Tetragonal Hf3ZrZn2In2 from first principles

This crystal was built from Zr2ZnIn (P4/mmm) by replacing 75% of the Zr by Hf in an ordered pattern.

How was it computed?
r2SCAN: meta-GGA DFT, gave the structure
HISS: hybrid DFT, relaxed for itself
PBEsol: plane-wave DFT, relaxed for itself
PET-OMAD-S: machine-learned potential, relaxed for itself

Computing times, on virtual CPUs of a shared AMD EPYC server
Method | k-points | One run
r2SCAN | 8×8×8 | 2.3 min on 1 CPU
PBEsol | 8×8×8 | 80 s on 1 CPU
r2SCAN+rVV10 | 8×8×8 | 1.8 min on 2 CPUs
HISS | 7×7×7 | 2.1 min on 8 CPUs
PET-OMAD-S | n/a | under 1 s on 1 CPU
One run is the wall time to compute the 8-atom cell from scratch, at fixed geometry with those k-points, plus any analysis of its bands, orbitals and charges, which differs between methods.

HISS tends to make a metal's bands too wide and its moments too large, so a GGA is often nearer to measurement. HISS is a doubly range-separated hybrid on PBE, with exact exchange only at middle range. The density of states is a broadened average over interpolated bands, and can be 20% or more from the value at the Fermi level itself.

Where are the atoms?
The crystal is tetragonal (I4mm). Its primitive cell in extended XYZ format, in Å:
8
Lattice="-3.0555 3.0555 0 -3.0555 -3.0555 0 3.0555 0 8.4199" pbc="T T T"
Zn -1.528 -1.528 0.015
Zn -1.528 1.528 0.015
Hf 0 0 1.893
Hf -3.056 0 1.912
Hf 0 0 6.533
Zr -3.056 0 6.494
In -1.528 -1.528 4.199
In -1.528 1.528 4.199

What is known of its stability?
At 0 K, r2SCAN finds no imaginary vibration at the zone centre.

What does the calculation predict?
Property | r2SCAN | HISS | PBEsol | PET-OMAD-S
Formation energy (eV/atom) | −0.248 | n/a | −0.236 | −0.256
Volume per atom (Å³) | 19.65 | 19.82 | 19.14 | 19.20
Bulk modulus (GPa) | n/a | n/a | 112 | 104
Density of states within 0.4 eV of E_F (states/eV per atom) | 0.74 | 0.60 | 0.78 | n/a
Shear modulus (GPa) | n/a | n/a | 52 | 48
Debye temperature from elasticity (K) | n/a | n/a | 273 | 264

It has no band gap in r2SCAN, and the states at the Fermi level are mainly Hf d and Zr d. It has none in HISS either.